Relaxed structures: Si3As4

In Si3As4, one As atom in 16 was replaced by S, Se or Sn. All runs used one cell of 28 atoms, in which the atoms and the lattice relaxed.

S substituting for As in Si3As4 (P-43m), 1 in 16, relaxed in LDA (GPAW):
{"group": "R3m", "cell": {"a": 14.804, "c": 9.062}, "sites": [["As", "9b", 0.0003, 0.5002, 0.7815], ["As", "9b", 0.0937, 0.1873, 0.4083], ["As", "9b", 0.1446, 0.0723, 0.0725], ["As", "18c", 0.097, 0.4054, 0.4069], ["S", "3a", 0, 0, 0.7558], ["Si", "9b", 0.0841, 0.1682, 0.6683], ["Si", "9b", 0.1669, 0.0834, 0.3336], ["Si", "18c", 0.0836, 0.4153, 0.6683]]}

Sn substituting for As in Si3As4 (P-43m), 1 in 16, relaxed in LDA (GPAW):
{"group": "R3m", "cell": {"a": 15.075, "c": 8.978}, "sites": [["As", "9b", 0.0008, 0.5004, 0.7847], ["As", "9b", 0.0934, 0.1867, 0.4028], ["As", "9b", 0.1478, 0.0739, 0.0686], ["As", "18c", 0.0887, 0.404, 0.4035], ["Si", "9b", 0.0883, 0.1766, 0.6701], ["Si", "9b", 0.1667, 0.0833, 0.335], ["Si", "18c", 0.0027, 0.2509, 0.9995], ["Sn", "3a", 0, 0, 0.7982]]}
